Relaxed structures: CaLaPd2As2

Films of CaLaPd2As2 with (11-20) faces were cut to different thicknesses. Each has the bulk's composition, and bare surfaces. The in-plane lattice was held at the bulk's, and all atoms relaxed.

The (11-20) surface of CaLaPd2As2 (P-3m1), 4.3 Å film, relaxed in r2SCAN:
12
Lattice="8.1602 0 0 0 7.467 0 0 0 15.1378" pbc="T T F"
As 2.038 1.403 6.455
As 6.122 6.064 6.455
Pd 6.163 1.106 6.566
Pd 1.998 6.361 6.566
Ca 0 3.733 6.8
La 4.08 3.733 6.793
Ca 0 0 8.338
La 4.08 0 8.345
Pd 1.998 2.628 8.572
Pd 6.163 4.839 8.572
As 6.122 2.33 8.683
As 2.038 5.136 8.683

The (11-20) surface of CaLaPd2As2 (P-3m1), 4.3 Å film, relaxed in PBEsol:
12
Lattice="8.0448 0 0 0 7.4044 0 0 0 15.1378" pbc="T T F"
As 2.019 1.354 6.414
As 6.026 6.051 6.414
Pd 6.066 1.115 6.616
Pd 1.979 6.289 6.616
Ca 0 3.702 6.775
La 4.022 3.702 6.775
Ca 0 0 8.363
La 4.022 0 8.363
Pd 1.979 2.587 8.522
Pd 6.066 4.818 8.522
As 6.026 2.349 8.724
As 2.019 5.056 8.724

The (11-20) surface of CaLaPd2As2 (P-3m1), 6.4 Å film, relaxed in r2SCAN:
18
Lattice="8.1602 0 0 0 7.467 0 0 0 17.2757" pbc="T T F"
As 2.081 1.432 6.354
As 6.079 6.035 6.354
La 4.08 3.733 6.556
Pd 6.214 1.048 6.735
Ca 0 3.733 6.69
Pd 1.946 6.419 6.735
Ca 0 0 8.638
La 4.08 0 8.638
Pd 1.995 2.374 8.638
As 6.049 2.587 8.638
As 2.111 4.88 8.638
Pd 6.165 5.093 8.638
Pd 6.214 1.048 10.541
Pd 1.946 6.419 10.541
Ca 0 3.733 10.585
La 4.08 3.733 10.719
As 2.081 1.432 10.921
As 6.079 6.035 10.921

The (11-20) surface of CaLaPd2As2 (P-3m1), 6.4 Å film, relaxed in PBEsol:
18
Lattice="8.0448 0 0 0 7.4044 0 0 0 17.2757" pbc="T T F"
As 2.054 1.388 6.369
As 5.991 6.017 6.369
La 4.022 3.702 6.571
Pd 6.118 1.062 6.742
Ca 0 3.702 6.696
Pd 1.926 6.342 6.742
Ca 0 0 8.638
La 4.022 0 8.638
Pd 1.975 2.333 8.638
As 5.952 2.586 8.638
As 2.092 4.819 8.638
Pd 6.07 5.071 8.638
Pd 6.118 1.062 10.534
Pd 1.926 6.342 10.534
Ca 0 3.702 10.579
La 4.022 3.702 10.704
As 2.054 1.388 10.907
As 5.991 6.017 10.907

The (11-20) surface of CaLaPd2As2 (P-3m1), 8.6 Å film, relaxed in r2SCAN:
24
Lattice="8.1602 0 0 0 7.467 0 0 0 19.4135" pbc="T T F"
As 2.039 1.472 6.372
As 6.121 5.995 6.372
La 4.08 3.733 6.585
Pd 6.282 1.005 6.661
Ca 0 3.733 6.699
Pd 1.879 6.462 6.661
La 4.08 0 8.45
Ca 0 0 8.621
As 6.058 2.53 8.569
As 2.102 4.937 8.569
Pd 1.996 2.412 8.704
Pd 6.164 5.055 8.704
Pd 6.164 1.321 10.709
Pd 1.996 6.146 10.709
As 2.102 1.203 10.845
Ca 0 3.733 10.793
As 6.058 6.263 10.845
La 4.08 3.733 10.963
Ca 0 0 12.715
La 4.08 0 12.829
Pd 1.879 2.728 12.753
Pd 6.282 4.739 12.753
As 6.121 2.261 13.041
As 2.039 5.206 13.041

The (11-20) surface of CaLaPd2As2 (P-3m1), 8.6 Å film, relaxed in PBEsol:
24
Lattice="8.0448 0 0 0 7.4044 0 0 0 19.4135" pbc="T T F"
As 2.007 1.426 6.383
As 6.038 5.979 6.383
La 4.022 3.702 6.627
Pd 6.213 1.019 6.69
Ca 0 3.702 6.71
Pd 1.832 6.385 6.69
La 4.022 0 8.475
As 5.963 2.511 8.602
As 2.081 4.893 8.602
Ca 0 0 8.657
Pd 1.975 2.395 8.682
Pd 6.069 5.01 8.682
Pd 6.069 1.307 10.731
Pd 1.975 6.097 10.731
As 2.081 1.191 10.811
Ca 0 3.702 10.757
As 5.963 6.213 10.811
La 4.022 3.702 10.938
Ca 0 0 12.703
Pd 1.832 2.683 12.724
Pd 6.213 4.722 12.724
La 4.022 0 12.787
As 6.038 2.276 13.03
As 2.007 5.128 13.03
